Computed properties of Ti2MoSi2 (C2/m)

Ti2MoSi2 was modelled from Ti2MoAl2 (C2/m) by replacing Al by Si.

Method
r2SCAN: meta-GGA DFT, gave the structure
HSE06: hybrid DFT, relaxed for itself

Computing times, on virtual CPUs of a shared AMD EPYC server
Method | k-points | One run
r2SCAN | 9×9×14 | 81 s on 1 CPU
r2SCAN+SOC | 9×9×14 | 2.1 min on 2 CPUs
HSEsol | 7×7×11 | 54 s on 4 CPUs
HSE06 | 7×7×11 | 58 s on 4 CPUs
One run is the wall time to compute the 5-atom cell from scratch, at fixed geometry with those k-points, plus any analysis of its bands, orbitals and charges, which differs between methods.

The plasma energy is the unscreened one, from the bands' slopes on the Fermi surface, which was sampled on a fine grid of its own, and not on the k-mesh. It is not the plasmon's energy, which is shifted by transitions between bands. Among metals that have been measured, Drude fits to optical data mostly come within 10% of such values for simple and noble metals. They are up to about 40% lower for transition metals and their compounds, and lower still for strongly correlated ones. The mean over directions is a root mean square. The product ρλ of resistivity and mean free path follows from the Fermi surface alone, which was sampled on a fine grid of its own, and not on the k-mesh. It assumes one mean free path λ for all electrons, and gives neither ρ nor λ by itself. The smaller it is, the less resistivity a thin film's or wire's surfaces add. As a guide to real films it is rough: among metals that have been measured, fits to resistivity against thickness match it for some, and are larger for most, at times tenfold. The mean over directions is a harmonic one. HSE06 tends to make a metal's bands too wide and its moments too large, so a GGA is often nearer to measurement.

Properties
Property | Method and value
Formation energy (eV/atom) | r2SCAN gives −0.344, HSE06 gives −0.359
Volume per atom (Å³) | r2SCAN gives 14.72, HSE06 gives 14.64
Drude plasma energy (mean over directions), in eV | r2SCAN gives 3.64
Resistivity times mean free path, ρλ (mean over directions), in 10⁻¹⁶ Ω m² | r2SCAN gives 12.2

It has no band gap in r2SCAN, and the states at the Fermi level are mainly Ti d. It has none in HSEsol or HSE06 either.

Stability
At 0 K, PBEsol in a DFT program finds it unstable against strain.

Structure
The crystal is monoclinic, C2/m (No. 12), with a = 12.343 Å, b = 4.423 Å, c = 2.740 Å, β = 100.3°. Its sites are Si 4i (0.8052, 0, 0.078); Ti 4i (0.3832, 0, 0.604); Mo 2a (0, 0, 0).